Relaxed structures: MgZn4O5

In MgZn4O5, a fraction x of the Zn atoms was replaced by Cd. Every composition used one cell of 10 atoms with 4 of these sites, and the atoms and the lattice relaxed.

MgZn2Cd2O5 (Cm), relaxed in PBEsol (VASP):
{"group": "Cm", "cell": {"a": 11.248, "b": 3.344, "c": 8.262, "beta": 120.35}, "sites": [["Cd", "2a", 0.1969, 0, 0.7869], ["Cd", "2a", 0.3113, 0.5, 0.2226], ["Mg", "2a", 0.3962, 0, 0.6071], ["O", "2a", 0.0158, 0, 0.248], ["O", "2a", 0.072, 0.5, 0.6089], ["O", "2a", 0.1911, 0, 0.0458], ["O", "2a", 0.3001, 0.5, 0.4809], ["O", "2a", 0.4133, 0, 0.858], ["Zn", "2a", 0.0021, 0, 0], ["Zn", "2a", 0.1012, 0.5, 0.392]]}

MgZnCd3O5 (Cm), relaxed in PBEsol (VASP):
{"group": "Cm", "cell": {"a": 11.493, "b": 3.407, "c": 8.441, "beta": 119.92}, "sites": [["Cd", "2a", 0.1024, 0.5, 0.393], ["Cd", "2a", 0.2051, 0, 0.8046], ["Cd", "2a", 0.3004, 0.5, 0.2129], ["Mg", "2a", 0.4055, 0, 0.6115], ["O", "2a", 0.0857, 0.5, 0.6398], ["O", "2a", 0.1837, 0, 0.0483], ["O", "2a", 0.3185, 0.5, 0.4852], ["O", "2a", 0.4111, 0, 0.8509], ["O", "2a", 0.4931, 0.5, 0.2179], ["Zn", "2a", 0.4945, 0.5, 0.9859]]}

MgCd4O5 (Cm), relaxed in PBEsol (VASP):
{"group": "Cm", "cell": {"a": 11.657, "b": 3.491, "c": 8.629, "beta": 119.38}, "sites": [["Cd", "2a", 0.109, 0.5, 0.4089], ["Cd", "2a", 0.1943, 0, 0.7958], ["Cd", "2a", 0.3067, 0.5, 0.2156], ["Cd", "2a", 0.4944, 0.5, 0.9868], ["Mg", "2a", 0.3979, 0, 0.598], ["O", "2a", 0.0052, 0, 0.2467], ["O", "2a", 0.0807, 0.5, 0.6427], ["O", "2a", 0.2026, 0, 0.0549], ["O", "2a", 0.3176, 0.5, 0.478], ["O", "2a", 0.3916, 0, 0.8226]]}
